Relaxed structures: Al2Cu

Biaxial strain was applied to Al2Cu in the (0001) plane. Positive strain is tensile. Indices refer to the conventional cell of the ordered crystal (P-3m1). On the cubic axes of the simpler crystal in which Al and Cu aren't told apart, (0001) is of the type {111}. The atoms and the rest of the lattice relaxed, so that the only stress is the imposed one.

Al2Cu (P-3m1), relaxed in WC (GPAW):
{"group": "P-3m1", "cell": {"a": 2.842, "c": 6.196}, "sites": [["Al", "2d", "1/3", "2/3", 0.8152], ["Cu", "1b", 0, 0, 0.5]]}

Al2Cu (P-3m1), -2% biaxial strain in the (0001) plane, relaxed in PBEsol (VASP):
{"group": "P-3m1", "cell": {"a": 2.775, "c": 6.257}, "sites": [["Al", "2d", "1/3", "2/3", 0.8164], ["Cu", "1b", 0, 0, 0.5]]}

Al2Cu (P-3m1), -2% biaxial strain in the (0001) plane, relaxed in WC (GPAW):
{"group": "P-3m1", "cell": {"a": 2.785, "c": 6.268}, "sites": [["Al", "2d", "1/3", "2/3", 0.8164], ["Cu", "1b", 0, 0, 0.5]]}

Al2Cu (P-3m1), -2% biaxial strain in the (0001) plane, relaxed in r2SCAN (VASP):
{"group": "P-3m1", "cell": {"a": 2.764, "c": 6.271}, "sites": [["Al", "2d", "1/3", "2/3", 0.8175], ["Cu", "1b", 0, 0, 0.5]]}

Al2Cu (P-3m1), -2% biaxial strain in the (0001) plane, relaxed in LDA (CP2K):
{"group": "P-3m1", "cell": {"a": 2.749, "c": 6.184}, "sites": [["Al", "2d", "1/3", "2/3", 0.8165], ["Cu", "1b", 0, 0, 0.5]]}

Al2Cu (P-3m1), -1% biaxial strain in the (0001) plane, relaxed in PBEsol (VASP):
{"group": "P-3m1", "cell": {"a": 2.804, "c": 6.226}, "sites": [["Al", "2d", "1/3", "2/3", 0.8158], ["Cu", "1b", 0, 0, 0.5]]}

Al2Cu (P-3m1), -1% biaxial strain in the (0001) plane, relaxed in WC (GPAW):
{"group": "P-3m1", "cell": {"a": 2.813, "c": 6.23}, "sites": [["Al", "2d", "1/3", "2/3", 0.8158], ["Cu", "1b", 0, 0, 0.5]]}

Al2Cu (P-3m1), -1% biaxial strain in the (0001) plane, relaxed in r2SCAN (VASP):
{"group": "P-3m1", "cell": {"a": 2.792, "c": 6.24}, "sites": [["Al", "2d", "1/3", "2/3", 0.8169], ["Cu", "1b", 0, 0, 0.5]]}

Al2Cu (P-3m1), -1% biaxial strain in the (0001) plane, relaxed in LDA (CP2K):
{"group": "P-3m1", "cell": {"a": 2.777, "c": 6.144}, "sites": [["Al", "2d", "1/3", "2/3", 0.8159], ["Cu", "1b", 0, 0, 0.5]]}

Al2Cu (P-3m1), +1% biaxial strain in the (0001) plane, relaxed in PBEsol (VASP):
{"group": "P-3m1", "cell": {"a": 2.86, "c": 6.161}, "sites": [["Al", "2d", "1/3", "2/3", 0.8147], ["Cu", "1b", 0, 0, 0.5]]}

Al2Cu (P-3m1), +1% biaxial strain in the (0001) plane, relaxed in WC (GPAW):
{"group": "P-3m1", "cell": {"a": 2.87, "c": 6.161}, "sites": [["Al", "2d", "1/3", "2/3", 0.8146], ["Cu", "1b", 0, 0, 0.5]]}

Al2Cu (P-3m1), +1% biaxial strain in the (0001) plane, relaxed in r2SCAN (VASP):
{"group": "P-3m1", "cell": {"a": 2.849, "c": 6.177}, "sites": [["Al", "2d", "1/3", "2/3", 0.8159], ["Cu", "1b", 0, 0, 0.5]]}

Al2Cu (P-3m1), +1% biaxial strain in the (0001) plane, relaxed in LDA (CP2K):
{"group": "P-3m1", "cell": {"a": 2.833, "c": 6.072}, "sites": [["Al", "2d", "1/3", "2/3", 0.8147], ["Cu", "1b", 0, 0, 0.5]]}

Al2Cu (P-3m1), +2% biaxial strain in the (0001) plane, relaxed in PBEsol (VASP):
{"group": "P-3m1", "cell": {"a": 2.889, "c": 6.131}, "sites": [["Al", "2d", "1/3", "2/3", 0.8141], ["Cu", "1b", 0, 0, 0.5]]}

Al2Cu (P-3m1), +2% biaxial strain in the (0001) plane, relaxed in WC (GPAW):
{"group": "P-3m1", "cell": {"a": 2.899, "c": 6.123}, "sites": [["Al", "2d", "1/3", "2/3", 0.814], ["Cu", "1b", 0, 0, 0.5]]}

Al2Cu (P-3m1), +2% biaxial strain in the (0001) plane, relaxed in r2SCAN (VASP):
{"group": "P-3m1", "cell": {"a": 2.877, "c": 6.15}, "sites": [["Al", "2d", "1/3", "2/3", 0.8153], ["Cu", "1b", 0, 0, 0.5]]}

Al2Cu (P-3m1), +2% biaxial strain in the (0001) plane, relaxed in LDA (CP2K):
{"group": "P-3m1", "cell": {"a": 2.861, "c": 6.033}, "sites": [["Al", "2d", "1/3", "2/3", 0.8141], ["Cu", "1b", 0, 0, 0.5]]}

Al2Cu (P-3m1), +2% biaxial strain in the (0001) plane, other dimensions held, relaxed in PBEsol (VASP):
{"group": "P-3m1", "cell": {"a": 2.889, "c": 6.193}, "sites": [["Al", "2d", "1/3", "2/3", 0.8141], ["Cu", "1b", 0, 0, 0.5]]}

Al2Cu (P-3m1), +2% biaxial strain in the (0001) plane, other dimensions held, relaxed in WC (GPAW):
{"group": "P-3m1", "cell": {"a": 2.899, "c": 6.197}, "sites": [["Al", "2d", "1/3", "2/3", 0.814], ["Cu", "1b", 0, 0, 0.5]]}

Al2Cu (P-3m1), +2% biaxial strain in the (0001) plane, other dimensions held, relaxed in r2SCAN (VASP):
{"group": "P-3m1", "cell": {"a": 2.877, "c": 6.208}, "sites": [["Al", "2d", "1/3", "2/3", 0.8153], ["Cu", "1b", 0, 0, 0.5]]}

Al2Cu (P-3m1), +2% biaxial strain in the (0001) plane, other dimensions held, relaxed in LDA (CP2K):
{"group": "P-3m1", "cell": {"a": 2.861, "c": 6.109}, "sites": [["Al", "2d", "1/3", "2/3", 0.8139], ["Cu", "1b", 0, 0, 0.5]]}
